Computed properties of K2LiIrCl6 (I4/m)

K2LiIrCl6 was built from Rb2NaIrCl6 (I4/m) by replacing Na by Li, then replacing Rb by K.

How was it computed?
PBEsol: plane-wave DFT, gave the structure
HSE06: hybrid DFT, relaxed for itself
PET-MAD-S 1.6: machine-learned potential, relaxed for itself
r2SCAN: meta-GGA DFT, relaxed for itself

Computing times, on virtual CPUs of a shared Intel Xeon server
Method | k-points | One run
PBEsol | 5×5×5 | 58 s on 1 CPU
r2SCAN | 5×5×5 | 93 s on 1 CPU
HSE12s | 3×3×3 | 1.8 min on 1 CPU
HSE06 | 3×3×3 | 95 s on 1 CPU
PET-MAD-S 1.6 | n/a | under 1 s on 1 CPU
One run is the wall time to compute the 10-atom cell from scratch, at fixed geometry with those k-points, plus any analysis of its bands, orbitals and charges, which differs between methods. Semilocal runs correct the energies, forces and stresses of HSE12s and HSE06 for a coarse k-mesh, and a single run's time leaves them out.

Spin-orbit coupling is left out of the properties listed below, though the crystal holds Ir. The HSE06 k-mesh is coarse, which can put its gap about 0.05 eV off.

Where are the atoms?
Tetragonal, I4/m (No. 87), with a = 6.658 Å, c = 10.265 Å
Li 2a (0, 0, 0)
Cl 4e (0, 0, 0.2712), 8h (0.202, 0.313, 0)
K 4d (0, 1/2, 1/4)
Ir 2b (0, 0, 1/2)

K has 8 Cl at 3.15 to 3.34 Å; Li has 6 Cl at 2.48 to 2.78 Å; Ir has 6 Cl at 2.34 to 2.35 Å.

What is known of its stability?
At 0 K, PBEsol finds it unstable, with imaginary vibration at the zone centre (down to 67i cm⁻¹).

What does the calculation predict?
Property | PBEsol | HSE06 | PET-MAD-S 1.6 | r2SCAN
Band gap (eV) | 1.63 | 3.23 | n/a | 2.04
Formation energy (eV/atom) | −1.402 | −1.497 | −1.624 | −1.598
Volume per atom (Å³) | 22.75 | 23.80 | 23.34 | 23.38
Bulk modulus (GPa) | 27 | 25 | 29 | 28
Harmonic-mean electron mass (m_e) | 1.186 | n/a | n/a | n/a
Harmonic-mean hole mass (m_e) | n/a | 2.79 | n/a | 3.06
Mean electronic permittivity | 3.65 | n/a | n/a | 3.26
Shear modulus (GPa) | 10 | 9 | 10 | 11
Debye temperature from elasticity (K) | 195 | 191 | 201 | 203
Highest TO phonon at Γ (cm⁻¹) | 334 | 333 | 339 | 331

In PBEsol the gap is nearly direct; the valence edge is mainly Ir d and Cl p; the conduction edge is mainly Ir d and Cl p.